Relaxed structures: Fe3Co2Ni7

The amount of Pt in Fe3Co2Ni7 was varied, by putting it in place of one Ni atom (site 4 of 7) in cells of 24 and 12 atoms. In each cell the atoms and the lattice relaxed.

Fe3Co2Ni7 (Pmm2), spin-polarized, relaxed in r2SCAN+rVV10 (VASP):
{"group": "Pmm2", "cell": {"a": 3.499, "b": 3.509, "c": 10.506}, "sites": [["Co", "1b", 0, 0.5, 0.8337], ["Co", "1d", 0.5, 0.5, 0.6666], ["Fe", "1a", 0, 0, 0.3334], ["Fe", "1a", 0, 0, 0.6688], ["Fe", "1a", 0, 0, 0.9976], ["Ni", "1b", 0, 0.5, 0.167], ["Ni", "1b", 0, 0.5, 0.4987], ["Ni", "1c", 0.5, 0, 0.1662], ["Ni", "1c", 0.5, 0, 0.4982], ["Ni", "1c", 0.5, 0, 0.8369], ["Ni", "1d", 0.5, 0.5, 0.0013], ["Ni", "1d", 0.5, 0.5, 0.3316]]}

Pt substituting for Ni (site 4 of 7) in Fe3Co2Ni7 (Pmm2), 7.14% Pt, spin-polarized, relaxed in PBEsol (VASP):
24
Lattice="3.5046 -3.5185 0 3.5046 3.5185 0 -3.5046 0 10.5147" pbc="T T T"
Fe -0.004 0 0.025
Fe 3.508 0 0.025
Ni 3.505 -1.759 1.71
Co 1.752 0 1.72
Co 5.257 0 1.744
Ni 3.505 1.759 1.71
Co 1.752 -1.732 3.448
Fe 0.046 0 3.433
Fe 3.459 0 3.433
Co 1.752 1.732 3.448
Ni 0 -1.759 5.258
Pt -1.752 0 5.256
Ni 1.752 0 5.261
Ni 0 1.759 5.258
Ni 1.752 -1.734 7.069
Fe 0.039 0 7.061
Fe 3.466 0 7.061
Ni 1.752 1.734 7.069
Ni 0 -1.759 8.793
Ni -1.752 0 8.779
Ni 1.752 0 8.801
Ni 0 1.759 8.793
Ni -1.752 -1.757 10.511
Ni -1.752 1.757 10.511

Pt substituting for Ni (site 4 of 7) in Fe3Co2Ni7 (Pmm2), 14.3% Pt, spin-polarized, relaxed in PBEsol (VASP):
12
Lattice="-3.5368 0 0 0 -3.5445 0 0 0 10.5601" pbc="T T T"
Fe 0 0 0.026
Ni 0 -1.772 1.694
Co -1.768 0 1.714
Co -1.768 -1.772 3.418
Fe 0 0 3.397
Ni 0 -1.772 5.28
Pt -1.768 0 5.282
Ni -1.768 -1.772 7.144
Fe 0 0 7.143
Ni 0 -1.772 8.854
Ni -1.768 0 8.852
Ni -1.768 -1.772 10.557

Pt substituting for Ni (site 4 of 7) in Fe3Co2Ni7 (Pmm2), 14.3% Pt, spin-polarized, relaxed in r2SCAN+rVV10 (VASP):
12
Lattice="-3.57 0 0 0 -3.559 0 0 0 10.6062" pbc="T T T"
Fe 0 0 0.027
Ni 0 -1.779 1.678
Co -1.785 0 1.706
Co -1.785 -1.779 3.443
Fe 0 0 3.402
Ni 0 -1.779 5.332
Pt -1.785 0 5.314
Ni -1.785 -1.779 7.183
Fe 0 0 7.175
Ni 0 -1.779 8.894
Ni -1.785 0 8.89
Ni -1.785 -1.779 10.594
